Relaxed structures: CdCN2

In CdCN2, one N atom in 16 was replaced by Ge or As. All runs used one cell of 32 atoms, in which the atoms and the lattice relaxed.

CdCN2 (R-3m), relaxed in SG4 (VASP):
{"group": "R-3m", "cell": {"a": 3.54, "c": 14.524}, "sites": [["C", "3b", 0, 0, 0.5], ["Cd", "3a", 0, 0, 0], ["N", "6c", 0, 0, 0.4152]]}

CdCN2 (R-3m), relaxed in r2SCAN+rVV10 (our DFT code):
{"group": "R-3m", "cell": {"a": 3.523, "c": 14.553}, "sites": [["C", "3b", 0, 0, 0.5], ["Cd", "3a", 0, 0, 0], ["N", "6c", 0, 0, 0.4156]]}

Ge substituting for N in CdCN2 (R-3m), 1 in 16, spin-polarized, relaxed in r2SCAN (our DFT code):
{"group": "R3m", "cell": {"a": 7.261, "c": 29.579}, "sites": [["C", "3a", 0, 0, 0.2493], ["C", "3a", 0, 0, 0.7357], ["C", "9b", 0.0071, 0.5035, 0.2527], ["C", "9b", 0.1709, 0.3419, 0.083], ["Cd", "3a", 0, 0, 0.0013], ["Cd", "3a", 0, 0, 0.5008], ["Cd", "9b", 0.0101, 0.505, 0.9978], ["Cd", "9b", 0.1776, 0.3552, 0.8354], ["Ge", "3a", 0, 0, 0.7971], ["N", "3a", 0, 0, 0.2075], ["N", "3a", 0, 0, 0.2904], ["N", "3a", 0, 0, 0.6955], ["N", "9b", 0.0184, 0.5092, 0.2115], ["N", "9b", 0.1691, 0.3383, 0.6279], ["N", "9b", 0.1704, 0.3407, 0.0412], ["N", "9b", 0.1706, 0.3411, 0.1245]]}

Ge substituting for N in CdCN2 (R-3m), 1 in 16, spin-polarized, relaxed in PBEsol (our DFT code) (doubtful):
{"group": "R3m", "cell": {"a": 7.219, "c": 29.472}, "sites": [["C", "3a", 0, 0, 0.2507], ["C", "3a", 0, 0, 0.7634], ["C", "9b", 0.0093, 0.5046, 0.7505], ["C", "9b", 0.1708, 0.3415, 0.5806], ["Cd", "3a", 0, 0, 0.4993], ["Cd", "3a", 0, 0, 0.9992], ["Cd", "9b", 0.024, 0.512, 0.9982], ["Cd", "9b", 0.1712, 0.3424, 0.8354], ["Ge", "3a", 0, 0, 0.7015], ["N", "3a", 0, 0, 0.2092], ["N", "3a", 0, 0, 0.2928], ["N", "3a", 0, 0, 0.804], ["N", "9b", 0.0043, 0.5022, 0.2051], ["N", "9b", 0.0075, 0.5037, 0.7926], ["N", "9b", 0.0089, 0.5044, 0.7087], ["N", "9b", 0.1765, 0.3529, 0.6222]]}

Ge substituting for N in CdCN2 (R-3m), 1 in 16, spin-polarized, relaxed in r2SCAN+rVV10 (our DFT code):
{"group": "R3m", "cell": {"a": 7.199, "c": 29.591}, "sites": [["C", "3a", 0, 0, 0.2504], ["C", "3a", 0, 0, 0.7653], ["C", "9b", 0.0078, 0.5039, 0.75], ["C", "9b", 0.1692, 0.3383, 0.5808], ["Cd", "3a", 0, 0, 0.4981], ["Cd", "3a", 0, 0, 0.9993], ["Cd", "9b", 0.02, 0.51, 0.9974], ["Cd", "9b", 0.1719, 0.3438, 0.8355], ["Ge", "3a", 0, 0, 0.7043], ["N", "3a", 0, 0, 0.2093], ["N", "3a", 0, 0, 0.292], ["N", "3a", 0, 0, 0.8055], ["N", "9b", 0.0065, 0.5033, 0.2057], ["N", "9b", 0.0067, 0.5033, 0.7918], ["N", "9b", 0.0071, 0.5035, 0.7085], ["N", "9b", 0.1747, 0.3493, 0.6221]]}

As substituting for N in CdCN2 (R-3m), 1 in 16, relaxed in r2SCAN (our DFT code):
{"group": "R3m", "cell": {"a": 7.268, "c": 29.441}, "sites": [["As", "3a", 0, 0, 0.2959], ["C", "3a", 0, 0, 0.236], ["C", "3a", 0, 0, 0.7499], ["C", "9b", 0.0039, 0.5019, 0.7522], ["C", "9b", 0.1699, 0.3399, 0.5835], ["Cd", "3a", 0, 0, 0.0007], ["Cd", "3a", 0, 0, 0.5016], ["Cd", "9b", 0.01, 0.505, 0.498], ["Cd", "9b", 0.1782, 0.3564, 0.3353], ["N", "3a", 0, 0, 0.1956], ["N", "3a", 0, 0, 0.708], ["N", "3a", 0, 0, 0.7912], ["N", "9b", 0.0121, 0.506, 0.7106], ["N", "9b", 0.1692, 0.3384, 0.1275], ["N", "9b", 0.1695, 0.339, 0.6251], ["N", "9b", 0.1698, 0.3397, 0.5414]]}

As substituting for N in CdCN2 (R-3m), 1 in 16, relaxed in PBEsol (our DFT code):
{"group": "R3m", "cell": {"a": 7.233, "c": 29.332}, "sites": [["As", "3a", 0, 0, 0.2976], ["C", "3a", 0, 0, 0.2372], ["C", "3a", 0, 0, 0.7497], ["C", "9b", 0.0057, 0.5028, 0.7523], ["C", "9b", 0.1704, 0.3408, 0.5831], ["Cd", "3a", 0, 0, 0.0008], ["Cd", "3a", 0, 0, 0.501], ["Cd", "9b", 0.0092, 0.5046, 0.4981], ["Cd", "9b", 0.1794, 0.3588, 0.335], ["N", "3a", 0, 0, 0.1965], ["N", "3a", 0, 0, 0.7074], ["N", "3a", 0, 0, 0.7913], ["N", "9b", 0.0141, 0.507, 0.7104], ["N", "9b", 0.1686, 0.3371, 0.128], ["N", "9b", 0.1701, 0.3402, 0.6251], ["N", "9b", 0.1701, 0.3403, 0.5407]]}

As substituting for N in CdCN2 (R-3m), 1 in 16, relaxed in SG4 (VASP):
{"group": "R3m", "cell": {"a": 7.264, "c": 29.378}, "sites": [["As", "3a", 0, 0, 0.2983], ["C", "3a", 0, 0, 0.2377], ["C", "3a", 0, 0, 0.7496], ["C", "9b", 0.0065, 0.5032, 0.7524], ["C", "9b", 0.1705, 0.3409, 0.583], ["Cd", "3a", 0, 0, 0.0008], ["Cd", "3a", 0, 0, 0.5007], ["Cd", "9b", 0.0093, 0.5047, 0.4981], ["Cd", "9b", 0.1798, 0.3595, 0.3348], ["N", "3a", 0, 0, 0.197], ["N", "3a", 0, 0, 0.7074], ["N", "3a", 0, 0, 0.7911], ["N", "9b", 0.0147, 0.5074, 0.7106], ["N", "9b", 0.1682, 0.3364, 0.128], ["N", "9b", 0.1701, 0.3402, 0.6248], ["N", "9b", 0.1703, 0.3406, 0.5407]]}

As substituting for N in CdCN2 (R-3m), 1 in 16, relaxed in r2SCAN+rVV10 (our DFT code):
{"group": "R3m", "cell": {"a": 7.21, "c": 29.449}, "sites": [["As", "3a", 0, 0, 0.7054], ["C", "3a", 0, 0, 0.2498], ["C", "3a", 0, 0, 0.7649], ["C", "9b", 0.006, 0.503, 0.7496], ["C", "9b", 0.1676, 0.3353, 0.5814], ["Cd", "3a", 0, 0, 0.4978], ["Cd", "3a", 0, 0, 0.9994], ["Cd", "9b", 0.0216, 0.5108, 0.9976], ["Cd", "9b", 0.1718, 0.3437, 0.8352], ["N", "3a", 0, 0, 0.2085], ["N", "3a", 0, 0, 0.2916], ["N", "3a", 0, 0, 0.8054], ["N", "9b", 0.0052, 0.5026, 0.708], ["N", "9b", 0.0058, 0.5029, 0.7916], ["N", "9b", 0.0065, 0.5033, 0.2061], ["N", "9b", 0.1717, 0.3433, 0.623]]}

As substituting for N in CdCN2 (R-3m), 1 in 16, relaxed in HSE06 (our DFT code):
{"group": "R3m", "cell": {"a": 7.347, "c": 29.336}, "sites": [["As", "3a", 0, 0, 0.1999], ["C", "3a", 0, 0, 0.261], ["C", "3a", 0, 0, 0.7514], ["C", "9b", 0.0084, 0.5042, 0.2508], ["C", "9b", 0.1717, 0.3434, 0.0804], ["Cd", "3a", 0, 0, 0.0002], ["Cd", "3a", 0, 0, 0.499], ["Cd", "9b", 0.0287, 0.5144, 0.4995], ["Cd", "9b", 0.1715, 0.343, 0.3357], ["N", "3a", 0, 0, 0.3009], ["N", "3a", 0, 0, 0.7102], ["N", "3a", 0, 0, 0.7934], ["N", "9b", 0.0008, 0.5004, 0.7048], ["N", "9b", 0.0068, 0.5034, 0.2091], ["N", "9b", 0.0091, 0.5045, 0.2928], ["N", "9b", 0.1765, 0.353, 0.1216]]}
